Relaxed structures: C18H10Cl2O2S2

In C18H10Cl2O2S2, every Cl atom was replaced by Br or I. Each began in the structure of C18H10Cl2O2S2, and the atoms and the lattice relaxed within its symmetry.

C18H10Cl2O2S2 (P21/c), relaxed in r2SCAN+D3(BJ):
{"group": "P2_1/c", "cell": {"a": 4.686, "b": 15.853, "c": 10.121, "beta": 96.74}, "sites": [["C", "4e", 0.0808, 0.0145, 0.9535], ["C", "4e", 0.1132, 0.1061, 0.9254], ["C", "4e", 0.2672, 0.2237, 0.3058], ["C", "4e", 0.2992, 0.1173, 0.8208], ["C", "4e", 0.3427, 0.612, 0.8755], ["C", "4e", 0.3781, 0.1936, 0.7643], ["C", "4e", 0.3983, 0.0401, 0.7764], ["C", "4e", 0.42, 0.5358, 0.8218], ["C", "4e", 0.4396, 0.6897, 0.8345], ["Cl", "4e", 0.1241, 0.6108, 0.0015], ["H", "4e", 0.033, 0.2236, 0.2936], ["H", "4e", 0.3331, 0.2121, 0.4111], ["H", "4e", 0.3424, 0.1729, 0.2465], ["H", "4e", 0.3428, 0.0234, 0.357], ["H", "4e", 0.3735, 0.7468, 0.8811], ["O", "4e", 0.0058, 0.6604, 0.5142], ["S", "4e", 0.2691, 0.5493, 0.3545]]}

C18H10Cl2O2S2 (P21/c), relaxed in r2SCAN+D3(BJ)-ATM:
{"group": "P2_1/c", "cell": {"a": 4.698, "b": 15.945, "c": 10.17, "beta": 96.51}, "sites": [["C", "4e", 0.0805, 0.0145, 0.9536], ["C", "4e", 0.1123, 0.1056, 0.9257], ["C", "4e", 0.266, 0.2249, 0.3069], ["C", "4e", 0.298, 0.1169, 0.8214], ["C", "4e", 0.3445, 0.6119, 0.8745], ["C", "4e", 0.3766, 0.1928, 0.7652], ["C", "4e", 0.3973, 0.0402, 0.777], ["C", "4e", 0.4215, 0.536, 0.8211], ["C", "4e", 0.4415, 0.6891, 0.8334], ["Cl", "4e", 0.126, 0.6108, 0.0001], ["H", "4e", 0.0325, 0.2248, 0.2956], ["H", "4e", 0.3324, 0.2133, 0.4115], ["H", "4e", 0.3405, 0.1743, 0.2477], ["H", "4e", 0.3442, 0.0228, 0.3562], ["H", "4e", 0.3756, 0.7459, 0.8797], ["O", "4e", 0.0068, 0.6594, 0.514], ["S", "4e", 0.2689, 0.5487, 0.3548]]}

C18H10Cl2O2S2 (P21/c), relaxed in HSE06+D3(BJ):
{"group": "P2_1/c", "cell": {"a": 4.7, "b": 15.927, "c": 10.185, "beta": 96.01}, "sites": [["C", "4e", 0.0808, 0.0143, 0.9539], ["C", "4e", 0.1126, 0.1054, 0.9261], ["C", "4e", 0.2675, 0.2252, 0.3067], ["C", "4e", 0.2989, 0.1167, 0.8216], ["C", "4e", 0.3436, 0.6115, 0.8745], ["C", "4e", 0.3774, 0.1925, 0.7653], ["C", "4e", 0.3981, 0.0401, 0.7776], ["C", "4e", 0.4206, 0.536, 0.8206], ["C", "4e", 0.4409, 0.6885, 0.8334], ["Cl", "4e", 0.1261, 0.6101, 0.9999], ["H", "4e", 0.0346, 0.2248, 0.2958], ["H", "4e", 0.3338, 0.2133, 0.4107], ["H", "4e", 0.3428, 0.1748, 0.2471], ["H", "4e", 0.3433, 0.0229, 0.3556], ["H", "4e", 0.3747, 0.7454, 0.8799], ["O", "4e", 0.0062, 0.6588, 0.5138], ["S", "4e", 0.2703, 0.5487, 0.3551]]}

C18H10Br2O2S2 (P21/c), relaxed in rVV10:
{"group": "P2_1/c", "cell": {"a": 4.839, "b": 15.968, "c": 10.224, "beta": 98.29}, "sites": [["Br", "4e", 0.1317, 0.6134, 0.0037], ["C", "4e", 0.0792, 0.0147, 0.9549], ["C", "4e", 0.1116, 0.1061, 0.9281], ["C", "4e", 0.2549, 0.2233, 0.3088], ["C", "4e", 0.2931, 0.1178, 0.8263], ["C", "4e", 0.359, 0.6136, 0.8658], ["C", "4e", 0.3676, 0.1942, 0.7706], ["C", "4e", 0.3916, 0.0411, 0.783], ["C", "4e", 0.4309, 0.5373, 0.8128], ["C", "4e", 0.4551, 0.6908, 0.826], ["H", "4e", 0.0256, 0.2233, 0.2888], ["H", "4e", 0.3109, 0.2118, 0.4151], ["H", "4e", 0.3334, 0.1722, 0.2527], ["H", "4e", 0.3554, 0.0218, 0.3468], ["H", "4e", 0.3952, 0.7483, 0.872], ["O", "4e", 0.0049, 0.6603, 0.5122], ["S", "4e", 0.2643, 0.549, 0.3579]]}

C18H10Br2O2S2 (P21/c), relaxed in r2SCAN+D3(BJ)-ATM:
{"group": "P2_1/c", "cell": {"a": 4.832, "b": 16.206, "c": 10.299, "beta": 97.59}, "sites": [["Br", "4e", 0.1366, 0.6128, 0.9989], ["C", "4e", 0.079, 0.0145, 0.9553], ["C", "4e", 0.1093, 0.1044, 0.9292], ["C", "4e", 0.2521, 0.2281, 0.313], ["C", "4e", 0.2904, 0.1163, 0.8281], ["C", "4e", 0.3631, 0.6129, 0.863], ["C", "4e", 0.3641, 0.1914, 0.7734], ["C", "4e", 0.3896, 0.0413, 0.7848], ["C", "4e", 0.4335, 0.538, 0.8106], ["C", "4e", 0.4595, 0.6885, 0.8229], ["H", "4e", 0.0244, 0.2287, 0.2974], ["H", "4e", 0.3119, 0.2169, 0.4173], ["H", "4e", 0.3262, 0.1778, 0.2566], ["H", "4e", 0.3573, 0.0197, 0.3447], ["H", "4e", 0.3999, 0.7449, 0.8682], ["O", "4e", 0.0073, 0.6568, 0.5115], ["S", "4e", 0.2652, 0.5469, 0.3591]]}

C18H10Br2O2S2 (P21/c), relaxed in HSE06+D3(BJ):
{"group": "P2_1/c", "cell": {"a": 4.83, "b": 16.123, "c": 10.281, "beta": 97.3}, "sites": [["Br", "4e", 0.1365, 0.6127, 0.9994], ["C", "4e", 0.0792, 0.0144, 0.9554], ["C", "4e", 0.1099, 0.1046, 0.9295], ["C", "4e", 0.2537, 0.2273, 0.3121], ["C", "4e", 0.2912, 0.1166, 0.8278], ["C", "4e", 0.3625, 0.6128, 0.8638], ["C", "4e", 0.3649, 0.1917, 0.7728], ["C", "4e", 0.3897, 0.0413, 0.7846], ["C", "4e", 0.4336, 0.5378, 0.811], ["C", "4e", 0.4589, 0.6885, 0.8236], ["H", "4e", 0.0263, 0.2276, 0.2962], ["H", "4e", 0.3134, 0.2158, 0.4162], ["H", "4e", 0.3289, 0.1772, 0.2551], ["H", "4e", 0.3576, 0.0202, 0.3451], ["H", "4e", 0.3988, 0.7451, 0.8691], ["O", "4e", 0.0056, 0.6569, 0.5112], ["S", "4e", 0.2657, 0.5471, 0.359]]}

C18H10I2O2S2 (P21/c), relaxed in rVV10:
{"group": "P2_1/c", "cell": {"a": 5.162, "b": 16.103, "c": 10.424, "beta": 100.66}, "sites": [["C", "4e", 0.0749, 0.0151, 0.9577], ["C", "4e", 0.1029, 0.106, 0.9336], ["C", "4e", 0.2165, 0.224, 0.3149], ["C", "4e", 0.2728, 0.1192, 0.8372], ["C", "4e", 0.3353, 0.1954, 0.7828], ["C", "4e", 0.3721, 0.0439, 0.7972], ["C", "4e", 0.3989, 0.6177, 0.8454], ["C", "4e", 0.4591, "13/24", 0.7926], ["C", "4e", 0.4977, 0.6933, 0.8088], ["H", "4e", 0.0001, 0.2277, 0.2919], ["H", "4e", 0.2701, 0.2103, 0.4197], ["H", "4e", 0.2804, 0.1729, 0.2587], ["H", "4e", 0.3833, 0.0166, 0.3234], ["H", "4e", 0.4505, 0.749, 0.3542], ["I", "4e", 0.1677, 0.6183, 0.9925], ["O", "4e", 0.007, 0.6588, 0.5082], ["S", "4e", 0.254, 0.5467, 0.3662]]}

C18H10I2O2S2 (P21/c), relaxed in r2SCAN+D3(BJ)-ATM:
{"group": "P2_1/c", "cell": {"a": 5.146, "b": 16.389, "c": 10.614, "beta": 99.9}, "sites": [["C", "4e", 0.0746, 0.0149, 0.9584], ["C", "4e", 0.0993, 0.1041, 0.9349], ["C", "4e", 0.2138, 0.2294, 0.3214], ["C", "4e", 0.2691, 0.1174, 0.84], ["C", "4e", 0.3309, 0.1921, 0.7872], ["C", "4e", 0.3687, 0.0441, 0.8001], ["C", "4e", 0.4052, 0.6167, 0.8405], ["C", "4e", 0.4641, 0.5422, 0.789], ["C", "4e", 0.4964, 0.1905, 0.6964], ["H", "4e", 0.0012, 0.7329, 0.1992], ["H", "4e", 0.267, 0.2173, 0.4236], ["H", "4e", 0.2781, 0.179, 0.2675], ["H", "4e", 0.3884, 0.0145, 0.32], ["H", "4e", 0.4567, 0.747, 0.8478], ["I", "4e", 0.1756, 0.6173, 0.9849], ["O", "4e", 0.0119, 0.6549, 0.5084], ["S", "4e", 0.2551, 0.5443, 0.3686]]}

C18H10I2O2S2 (P21/c), relaxed in HSE06+D3(BJ):
{"group": "P2_1/c", "cell": {"a": 5.106, "b": 16.282, "c": 10.539, "beta": 99.83}, "sites": [["C", "4e", 0.0748, 0.0147, 0.9582], ["C", "4e", 0.1017, 0.1044, 0.9352], ["C", "4e", 0.219, 0.2284, 0.3206], ["C", "4e", 0.2712, 0.1177, 0.8388], ["C", "4e", 0.3343, 0.1925, 0.7859], ["C", "4e", 0.369, 0.0438, 0.7983], ["C", "4e", 0.4023, 0.6165, 0.8433], ["C", "4e", 0.4635, 0.5418, 0.7917], ["C", "4e", 0.4997, 0.6907, 0.8055], ["H", "4e", 0.0025, 0.2312, 0.2995], ["H", "4e", 0.273, 0.2162, 0.4234], ["H", "4e", 0.2854, 0.1779, 0.2664], ["H", "4e", 0.3886, 0.0153, 0.3233], ["H", "4e", 0.4511, 0.7474, 0.8496], ["I", "4e", 0.1716, 0.6171, 0.9875], ["O", "4e", 0.0067, 0.6552, 0.5069], ["S", "4e", 0.2539, 0.5448, 0.3667]]}
